Relaxed structures: TlGaSSe

In TlGaSSe, one S atom in 8 was replaced by As or I. All runs used one cell of 32 atoms, in which the atoms and the lattice relaxed.

TlGaSSe (P-6m2), relaxed in rVV10:
{"group": "P-6m2", "cell": {"a": 3.94, "c": 16.16}, "sites": [["Ga", "2i", "2/3", "1/3", 0.4228], ["S", "2h", "1/3", "2/3", 0.3643], ["Se", "2i", "2/3", "1/3", 0.1817], ["Tl", "2g", 0, 0, 0.0894]]}

As substituting for S in TlGaSSe (P-6m2), 1 in 8, spin-polarized, relaxed in rVV10:
{"group": "P3m1", "cell": {"a": 7.922, "c": 16.017}, "sites": [["As", "1a", 0, 0, 0.6509], ["Ga", "1c", "2/3", "1/3", 0.4196], ["Ga", "1c", "2/3", "1/3", 0.5758], ["Ga", "3d", 0.1635, 0.327, 0.5803], ["Ga", "3d", 0.1665, 0.3329, 0.4229], ["S", "1a", 0, 0, 0.3628], ["S", "3d", 0.0017, 0.5008, 0.6321], ["S", "3d", 0.5, 0, 0.3625], ["Se", "1c", "2/3", "1/3", 0.1832], ["Se", "1c", "2/3", "1/3", 0.8157], ["Se", "3d", 0.166, 0.332, 0.8171], ["Se", "3d", 0.1668, 0.3336, 0.1826], ["Tl", "1b", "1/3", "2/3", 0.0899], ["Tl", "1b", "1/3", "2/3", 0.9089], ["Tl", "3d", 0.3335, 0.1668, 0.0906], ["Tl", "3d", 0.3351, 0.1675, 0.9097]]}
